Relaxed structures: In4GaAs3Sb2

Films of In4GaAs3Sb2 with (010) faces were cut to different thicknesses. Each has the bulk's composition, and bare surfaces. Indices refer to the conventional cell of the ordered crystal (Cm). The in-plane lattice was held at the bulk's, and all atoms relaxed.

The (010) surface of In4GaAs3Sb2 (Cm), 4.4 Å film, relaxed in r2SCAN:
20
Lattice="13.1627 -0.0041 0 -2.8954 10.3207 0 0 0 15.1835" pbc="T T F"
Sb -0.539 7.14 5.908
Sb 6.928 9.304 6.122
As 3.925 0.964 6.275
As 11.198 2.882 6.368
As 5.256 5.12 6.424
In -0.231 4.669 7.228
In 1.327 8.832 7.166
Ga 11.545 0.646 7.268
In 7.115 6.747 7.314
In 5.537 2.698 7.422
In 10.67 7.857 7.762
In 1.982 1.588 7.87
Ga 3.516 5.809 7.915
In 9.356 3.67 8.018
In 4.903 9.828 7.956
As 3.169 8.045 8.815
As -2.774 10.282 8.76
As 9.059 6.123 8.908
Sb 1.794 4.145 9.061
Sb 7.49 1.978 9.276

The (010) surface of In4GaAs3Sb2 (Cm), 4.4 Å film, relaxed in PBEsol:
20
Lattice="13.105 0.0011 0 -2.8787 10.2736 0 0 0 15.1835" pbc="T T F"
Sb -0.535 7.112 5.92
Sb 6.909 9.263 6.129
As 3.907 0.957 6.258
As 11.153 2.872 6.35
As 5.243 5.1 6.392
In -0.234 4.65 7.237
In 1.322 8.795 7.184
Ga 11.497 0.648 7.289
In 7.085 6.717 7.324
In 5.505 2.691 7.417
In 10.618 7.828 7.766
In 1.972 1.58 7.86
Ga 3.505 5.785 7.895
In 4.879 9.787 7.946
In 9.314 3.659 8
As 3.161 8.009 8.833
As -2.749 10.236 8.792
As 9.02 6.094 8.925
Sb 1.796 4.125 9.055
Sb 7.457 1.976 9.264

The (010) surface of In4GaAs3Sb2 (Cm), 6.6 Å film, relaxed in r2SCAN:
30
Lattice="13.1627 -0.0041 0 -2.8954 10.3207 0 0 0 17.367" pbc="T T F"
Sb -0.836 7.303 6.091
Sb 6.779 9.364 6.132
As 3.597 0.984 6.272
As 11.022 2.903 6.308
As 4.974 5.301 6.421
In -0.263 4.655 6.827
In 5.434 2.752 6.868
In 7.161 6.686 6.909
In 1.382 8.85 6.895
Ga 11.589 0.648 7.005
As 0.106 0.002 8.683
In 2.453 1.361 8.683
Sb 7.464 2.004 8.683
In 9.889 3.472 8.683
Sb 1.792 4.127 8.683
Ga 3.993 5.693 8.683
As 9.024 6.028 8.683
In -2.045 7.714 8.683
As 3.221 8.098 8.683
In 5.443 9.624 8.683
Ga 11.589 0.648 10.362
In 5.434 2.752 10.499
In -0.263 4.655 10.54
In 7.161 6.686 10.458
In 1.382 8.85 10.472
As 4.974 5.301 10.946
As 3.597 0.984 11.095
As 11.022 2.903 11.059
Sb 6.779 9.364 11.235
Sb -0.836 7.303 11.276

The (010) surface of In4GaAs3Sb2 (Cm), 6.6 Å film, relaxed in PBEsol:
30
Lattice="13.105 0.0011 0 -2.8787 10.2736 0 0 0 17.367" pbc="T T F"
Sb -0.835 7.273 6.103
Sb 6.746 9.331 6.139
As 3.576 0.981 6.267
As 10.962 2.898 6.303
As 4.941 5.285 6.415
In 5.405 2.743 6.892
In -0.268 4.636 6.856
In 7.12 6.663 6.931
In 1.373 8.813 6.921
Ga 11.538 0.651 7.024
In 2.469 1.343 8.683
Sb 7.444 1.997 8.683
In 9.868 3.455 8.683
Sb 1.8 4.102 8.683
Ga 3.996 5.664 8.683
As 8.992 6.001 8.683
In -2.021 7.67 8.683
As 3.22 8.061 8.683
In 5.44 9.577 8.683
As -2.753 10.27 8.683
Ga 11.538 0.651 10.343
In 7.12 6.663 10.436
In 1.373 8.813 10.446
In 5.405 2.743 10.475
In -0.268 4.636 10.51
As 4.941 5.285 10.952
As 3.576 0.981 11.1
As 10.962 2.898 11.064
Sb 6.746 9.331 11.228
Sb -0.835 7.273 11.264

The (010) surface of In4GaAs3Sb2 (Cm), 8.7 Å film, relaxed in r2SCAN:
40
Lattice="13.1627 -0.0041 0 -2.8954 10.3207 0 0 0 19.5504" pbc="T T F"
Sb -0.845 7.288 6.005
Sb 6.843 9.359 6.057
As 3.611 0.975 6.26
As 11.041 2.908 6.325
As 4.942 5.31 6.429
In -0.297 4.69 6.946
In 5.372 2.782 6.992
In 7.078 6.72 7.039
In 1.29 8.842 7
Ga 11.536 0.67 7.136
In 5.285 9.685 8.419
In 10.963 7.767 8.472
In 2.352 1.376 8.559
In 9.805 3.536 8.588
Ga 3.882 5.716 8.614
Sb 7.404 2.053 8.748
As 3.156 8.105 8.709
As 0.03 0.038 8.811
Sb 1.732 4.13 8.778
As 8.94 6.057 8.757
As 5.164 5.196 10.74
As 3.806 0.899 10.793
As 11.185 2.943 10.842
Sb -0.625 7.215 10.802
Sb 6.866 9.288 10.773
Ga 11.911 0.553 10.936
In 7.485 6.534 10.991
In 1.776 8.699 10.963
In 5.829 2.609 11.079
In 0.151 4.527 11.131
Ga 3.507 5.832 12.414
In 1.945 1.562 12.512
In 9.319 3.679 12.55
In 10.506 7.94 12.559
In 4.836 9.848 12.604
As 12.971 0.148 13.121
As 3.012 8.07 13.226
As 8.745 6.134 13.29
Sb 7.184 2.125 13.545
Sb 1.709 4.201 13.493

The (010) surface of In4GaAs3Sb2 (Cm), 8.7 Å film, relaxed in PBEsol:
40
Lattice="13.105 0.0011 0 -2.8787 10.2736 0 0 0 19.5504" pbc="T T F"
Sb -0.84 7.257 6.023
Sb 6.814 9.322 6.065
As 3.594 0.972 6.262
As 10.99 2.903 6.319
As 4.915 5.291 6.423
In 5.344 2.774 7.023
In -0.301 4.673 6.984
In 1.277 8.806 7.039
In 7.037 6.698 7.068
Ga 11.48 0.673 7.159
In 5.269 9.642 8.417
In 10.919 7.736 8.476
In 2.35 1.365 8.561
In 9.772 3.522 8.585
Ga 3.875 5.688 8.615
As 3.15 8.069 8.724
As 0.039 0.035 8.823
Sb 7.379 2.046 8.762
Sb 1.733 4.108 8.797
As 8.906 6.031 8.767
As 5.152 5.173 10.727
As 3.793 0.893 10.783
As 11.142 2.933 10.827
Sb -0.612 7.182 10.788
Sb 6.846 9.246 10.753
Ga 11.867 0.551 10.936
In 7.463 6.503 10.99
In 1.781 8.658 10.966
In 5.805 2.599 11.075
In 0.156 4.504 11.133
Ga 3.488 5.81 12.391
In 1.924 1.561 12.482
In 9.269 3.669 12.511
In 10.457 7.912 12.527
In 4.812 9.81 12.566
As 12.907 0.155 13.128
As 2.998 8.039 13.232
As 8.707 6.109 13.288
Sb 7.152 2.12 13.527
Sb 1.701 4.185 13.486
